Relaxed structures: Y2LuScO6

In Y2LuScO6, one Y atom in 8 (site 2 of 2) was replaced by Ca or Cd. All runs used one cell of 40 atoms, in which the atoms and the lattice relaxed.

Ca substituting for Y (site 2 of 2) in Y2LuScO6 (R3), 1 in 8, spin-polarized, relaxed in PBE (VASP):
{"group": "R3", "cell": {"a": 11.337, "c": 14.748}, "sites": [["Ca", "3a", 0, 0, 0.3644], ["Lu", "3a", 0, 0, 0.148], ["Lu", "9b", 0.1662, 0.3337, 0.477], ["O", "9b", 0.0255, 0.8484, 0.5818], ["O", "9b", 0.0255, 0.3482, 0.5824], ["O", "9b", 0.0267, 0.6828, 0.0796], ["O", "9b", 0.0269, 0.1818, 0.08], ["O", "9b", 0.1484, 0.0079, 0.7474], ["O", "9b", 0.1498, 0.4642, 0.0805], ["O", "9b", 0.153, 0.678, 0.5825], ["O", "9b", 0.1608, 0.1448, 0.2455], ["Sc", "3a", 0, 0, 0.6464], ["Sc", "9b", 0.1678, 0.8321, 0.9794], ["Y", "3a", 0, 0, 0.8631], ["Y", "9b", 0.1669, 0.3343, 0.1951], ["Y", "9b", 0.167, 0.3348, 0.6949]]}

Cd substituting for Y (site 2 of 2) in Y2LuScO6 (R3), 1 in 8, spin-polarized, relaxed in PBE (VASP):
{"group": "R3", "cell": {"a": 11.313, "c": 14.782}, "sites": [["Cd", "3a", 0, 0, 0.3615], ["Lu", "3a", 0, 0, 0.1474], ["Lu", "9b", 0.0007, 0.5015, 0.1438], ["O", "9b", 0.0255, 0.8478, 0.5828], ["O", "9b", 0.0256, 0.3483, 0.5822], ["O", "9b", 0.0263, 0.6844, 0.0805], ["O", "9b", 0.0273, 0.1844, 0.0806], ["O", "9b", 0.1498, 0.0099, 0.7471], ["O", "9b", 0.1526, 0.6772, 0.5826], ["O", "9b", 0.1535, 0.4691, 0.0801], ["O", "9b", 0.161, 0.1453, 0.2447], ["Sc", "3a", 0, 0, 0.646], ["Sc", "9b", 0.167, 0.8322, 0.9797], ["Y", "3a", 0, 0, 0.8621], ["Y", "9b", 0.1663, 0.3338, 0.6948], ["Y", "9b", 0.1668, 0.3354, 0.1955]]}
